Relaxed structures: InSb

The amount of Hg in InSb was varied, by putting it in place of one In atom in cells of 32, 16 and 8 atoms. In each cell the atoms and the lattice relaxed.

Hg substituting for In in InSb (F-43m), 6.25% Hg, relaxed in PBEsol (VASP):
{"group": "I-43m", "cell": {"a": 13.031}, "sites": [["Hg", "2a", 0, 0, 0], ["In", "6b", 0, 0, 0.5], ["In", "24g", 0.0017, 0.2494, 0.2494], ["Sb", "8c", 0.1231, 0.1231, 0.1231], ["Sb", "24g", 0.1247, 0.1247, 0.6258]]}

Hg substituting for In in InSb (F-43m), 12.5% Hg, relaxed in PBEsol (VASP):
{"group": "F-43m", "cell": {"a": 13.005}, "sites": [["Hg", "4a", 0, 0, 0], ["In", "4b", 0, 0, 0.5], ["In", "24g", 0.0025, 0.25, 0.75], ["Sb", "16e", 0.123, 0.123, 0.877], ["Sb", "16e", 0.1255, 0.1255, 0.3745]]}

Hg substituting for In in InSb (F-43m), 25% Hg, relaxed in PBEsol (VASP):
{"group": "P-43m", "cell": {"a": 6.487}, "sites": [["Hg", "1a", 0, 0, 0], ["In", "3c", 0, 0.5, 0.5], ["Sb", "4e", 0.2469, 0.2469, 0.7531]]}
